Relaxed structures: Be2Ta

Hydrostatic pressure was applied to Be2Ta. The atoms and the lattice relaxed at each pressure.

Be2Ta (Fd-3m), at 3 GPa, relaxed in r2SCAN:
{"group": "Fd-3m", "origin": 2, "cell": {"a": 6.472}, "sites": [["Be", "16c", 0, 0, 0], ["Ta", "8b", 0.125, 0.125, 0.625]]}

Be2Ta (Fd-3m), at 6 GPa, relaxed in r2SCAN:
{"group": "Fd-3m", "origin": 2, "cell": {"a": 6.437}, "sites": [["Be", "16c", 0, 0, 0], ["Ta", "8b", 0.125, 0.125, 0.625]]}

Be2Ta (Fd-3m), at 9 GPa, relaxed in r2SCAN:
{"group": "Fd-3m", "origin": 2, "cell": {"a": 6.405}, "sites": [["Be", "16c", 0, 0, 0], ["Ta", "8b", 0.125, 0.125, 0.625]]}

Be2Ta (Fd-3m), at 12 GPa, relaxed in r2SCAN:
{"group": "Fd-3m", "origin": 2, "cell": {"a": 6.375}, "sites": [["Be", "16c", 0, 0, 0], ["Ta", "8b", 0.125, 0.125, 0.625]]}
